Monoclinic YScAl2O6 from first principles

This crystal was derived from LuScAl2O6 (P21/c; itself made from LaLuO3 by substitution) by replacing Lu by Y.

PBEsol: plane-wave DFT, gave the structure
PBE0+D3(BJ): hybrid DFT, at the PBEsol geometry
SevenNet-0+D3(BJ): machine-learned potential, relaxed for itself
r2SCAN+D3(BJ): meta-GGA DFT, at the PBEsol geometry

Computing times, on virtual CPUs of a shared Intel Xeon (Granite Rapids) server
Method | k-points | One run
PBEsol | 5×4×3 | 95 s on 1 CPU
r2SCAN+D3(BJ) | 5×4×3 | 2.2 min on 2 CPUs
PBE0+D3(BJ) | 3×2×2 | 1.9 min on 2 CPUs
SevenNet-0+D3(BJ) | n/a | under 1 s on 1 CPU
One run is the wall time to compute the 20-atom cell from scratch, at fixed geometry with those k-points, plus any analysis of its bands, orbitals and charges, which differs between methods.

A machine-learned potential finds that this structure, once disturbed, distorts and gains at least 67 meV per atom.

Monoclinic, P21/c (No. 14), with a = 5.166 Å, b = 5.194 Å, c = 9.742 Å, β = 120.2°
O 4e (0.739, 0.360, 0.084), 4e (0.035, 0.339, 0.404), 4e (0.393, 0.319, 0.238)
Al 4e (0.720, 0.487, 0.246)
Sc 2c (0, 0, 1/2)
Y 2b (1/2, 0, 0)

Y has 6 O at 2.16 to 2.50 Å; Sc has 6 O at 2.03 to 2.38 Å; Al has 4 O at 1.75 to 1.87 Å.

Band gap (eV): PBEsol gives 3.27, PBE0+D3(BJ) gives 5.72, r2SCAN+D3(BJ) gives 4.02
Formation energy (eV/atom): PBEsol gives −3.145, SevenNet-0+D3(BJ) gives −3.212
Volume per atom (Å³): PBEsol gives 11.29, SevenNet-0+D3(BJ) gives 11.44
Bulk modulus (GPa): SevenNet-0+D3(BJ) gives 145
Harmonic-mean electron mass (m_e): PBEsol gives 0.470
Harmonic-mean hole mass (m_e): PBEsol gives 1.16

In PBEsol the gap is direct; the valence edge is mainly O p.

At 0 K, PBEsol finds it unstable, with imaginary vibration at the zone centre (down to 107i cm⁻¹).